Relaxed structures: Ag2CdGeSe2Te2

In Ag2CdGeSe2Te2, every Ag atom was replaced by Li or Au. Each began in the structure of Ag2CdGeSe2Te2, and the atoms and the lattice relaxed within its symmetry.

Ag2CdGeSe2Te2 (Fmm2), relaxed in HSE12s:
{"group": "Fmm2", "cell": {"a": 8.542, "b": 8.816, "c": 12.533}, "sites": [["Ag", "8b", 0.25, 0.25, 0.0007], ["Cd", "4a", 0, 0, 0.2318], ["Ge", "4a", 0, 0, 0.732], ["Se", "8d", 0.2254, 0, 0.6185], ["Te", "8c", 0, 0.2324, 0.8573]]}

Li2CdGeSe2Te2 (Fmm2), relaxed in HSE12s:
{"group": "Fmm2", "cell": {"a": 8.391, "b": 8.712, "c": 12.094}, "sites": [["Cd", "4a", 0, 0, 0.2303], ["Ge", "4a", 0, 0, 0.7312], ["Li", "8b", 0.25, 0.25, 0.0053], ["Se", "8d", 0.2245, 0, 0.6104], ["Te", "8c", 0, 0.2321, 0.8619]]}

Au2CdGeSe2Te2 (Fmm2), unstable to distortion according to a learned potential, relaxed in HSE12s:
{"group": "Fmm2", "cell": {"a": 8.654, "b": 8.786, "c": 12.111}, "sites": [["Au", "8b", 0.25, 0.25, 0.4987], ["Cd", "4a", 0, 0, 0.2302], ["Ge", "4a", 0, 0, 0.7323], ["Se", "8d", 0.2261, 0, 0.6155], ["Te", "8c", 0, 0.2344, 0.863]]}

Au2CdGeSe2Te2 (Fmm2), held on the lattice of Ag2CdGeSe2Te2, relaxed in PBEsol:
{"group": "Fmm2", "cell": {"a": 8.507, "b": 8.749, "c": 12.205}, "sites": [["Au", "8b", 0.25, 0.25, 0.0009], ["Cd", "4a", 0, 0, 0.2304], ["Ge", "4a", 0, 0, 0.7322], ["Se", "8d", 0.232, 0, 0.6113], ["Te", "8c", 0, 0.2376, 0.8648]]}

Au2CdGeSe2Te2 (Fmm2), held on the lattice of Ag2CdGeSe2Te2, relaxed in HSE12s:
{"group": "Fmm2", "cell": {"a": 8.541, "b": 8.817, "c": 12.534}, "sites": [["Au", "8b", 0.25, 0.25, 0.4994], ["Cd", "4a", 0, 0, 0.2318], ["Ge", "4a", 0, 0, 0.7323], ["Se", "8d", 0.2269, 0, 0.6156], ["Te", "8c", 0, 0.2334, 0.8614]]}
